Relaxed structures: HfZrS2Te2

Sheets with different numbers of (100) layers were taken from layered HfZrS2Te2, stacked as in the bulk. Indices refer to the conventional cell of the ordered crystal (Pm). On the hexagonal axes of the simpler crystal in which Zr and Hf aren't told apart, (100) is of the type {0001}. Each sheet stands free in vacuum, and its atoms and in-plane lattice relaxed.

HfZrS2Te2 (Pm), relaxed in PBE+D3(BJ) (GPAW):
{"group": "Pm", "cell": {"a": 6.215, "b": 3.741, "c": 6.488, "beta": 90.04}, "sites": [["Hf", "1a", 0.0303, 0, 0.0005], ["S", "1a", 0.2468, 0, 0.3292], ["S", "1b", 0.2446, 0.5, 0.8371], ["Te", "1a", 0.7227, 0, 0.667], ["Te", "1b", 0.7224, 0.5, 0.1664], ["Zr", "1b", 0.0331, 0.5, 0.4999]]}
